Orthorhombic Na2MnNiO3 from first principles

The starting structure is that of Na2Mn2O3 (P212121), with the Mn on one of its sites replaced by Ni.

VASP relaxed the atoms and the lattice in PBE+U, with PBE PAW potentials (O, Na_pv, Mn_pv, Ni_pv), a 520 eV cutoff, Gaussian smearing of 0.05 eV, U = 3.9 eV on Mn d, U = 6.2 eV on Ni d and 4×4×3 k-points along the computed cell's own vectors. r2SCAN was run once at that geometry, with no U, from the same starting spins. The spins are collinear and spin–orbit coupling is left out, so no moment has an orbital part. An atom's moment is the part within a sphere round it, so the atoms' moments needn't add up to the cell's. In a test, such moments on V to Ni lay typically 0.2 to 0.4 μB from measured ordered moments. In a test, a search of spin orders like the one below ended with antiparallel spins for three in four known antiferromagnets, and with parallel ones for seven in eight ferromagnets.

Computing times, on virtual CPUs of a shared server
Method | k-points | Work | Runs | Total CPU time
PBE+U (VASP) | 4×4×3 | 1 cell of 28 atoms, relaxed | 9 | 27 h
r2SCAN (VASP) | 4×4×3 | 1 cell of 28 atoms, fixed geometry | 1 | 3.1 h
A total includes any relaxation, mostly from another method's geometry, and further runs for band edges, spin states, other properties or references, whose cells and meshes can differ.

The PBE+U formation energy is against the pure elements, each relaxed by the same method but with no U on Mn or Ni. It includes the fitted corrections of Wang et al. (2021) that the Materials Project uses: −0.687 eV for each O, −1.668 eV for each Mn and −2.541 eV for each Ni. In a test on known compounds, such values lay typically 0.05 eV per atom from measured enthalpies, and over 0.18 in one case of ten. It doesn't show whether the crystal is stable against other compounds.

The crystal is orthorhombic (P212121). Its 28-atom cell in extended XYZ format, in Å:
28
Lattice="6.306 0 0 0 6.3243 0 0 0 9.5181" pbc="T T T"
O 5.921 4.236 8.337
O 2.768 5.251 1.181
O 3.538 2.089 3.578
O 0.385 1.073 5.94
O 3.085 3.217 6.879
O 0.068 3.108 2.12
O 6.238 6.27 2.639
O 4.736 4.781 4.941
O 1.57 1.619 9.336
O 1.583 4.705 4.577
O 3.221 0.054 7.398
O 4.723 1.543 0.182
Na 1.738 1.466 2.21
Na 1.415 4.858 6.969
Na 6.248 2.969 4.617
Na 3.211 3.356 9.376
Na 4.891 1.696 7.308
Na 4.568 4.628 2.549
Na 0.058 6.131 0.142
Na 3.095 0.193 4.901
Mn 1.34 4.698 2.5
Mn 4.493 4.788 7.018
Mn 1.813 1.626 7.259
Mn 4.966 1.536 2.259
Ni 3.156 3.464 4.867
Ni 3.15 0.302 9.411
Ni 6.303 2.861 0.108
Ni 0.003 6.023 4.651

Spin moments in μB, in the same order of atoms:
PBE+U: 0.04 −0.04 0.04 −0.04 0.02 0.02 −0.02 −0.02 0.02 0.02 −0.02 −0.02 0.00 0.00 0.00 0.00 0.00 0.00 0.00 0.00 4.50 −4.50 4.50 −4.50 1.75 −1.75 1.75 −1.75
r2SCAN: 0.06 −0.06 0.06 −0.06 0.04 0.04 −0.04 −0.04 0.04 0.04 −0.04 −0.04 0.00 0.00 0.00 0.00 0.00 0.00 0.00 0.00 4.33 −4.33 4.33 −4.33 1.56 −1.56 1.56 −1.56

Net spin moment of the 28-atom cell: PBE+U gives 0.00 μB, r2SCAN gives 0.00 μB
Formation energy: PBE+U gives −1.538 eV/atom
Volume: PBE+U gives 13.56 Å³ per atom

In PBE+U the state given has antiparallel spins that cancel, and a gap at the computed k-points. Its spins started with sizes of 5 μB on Mn and 3 μB on Ni. The crystal was first relaxed from a start with parallel spins, and two other patterns of signs were then tried at that geometry. The lower lay 44 meV per atom of Mn or Ni below the first state, so it was relaxed in its turn and is the one given. The first had parallel spins, with a net moment of 28.00 μB for this cell. An order that wasn't tried may lie lower. The relaxation kept the symmetry of the atoms and their starting spins. Any distortions of under 0.02 Å were then averaged out.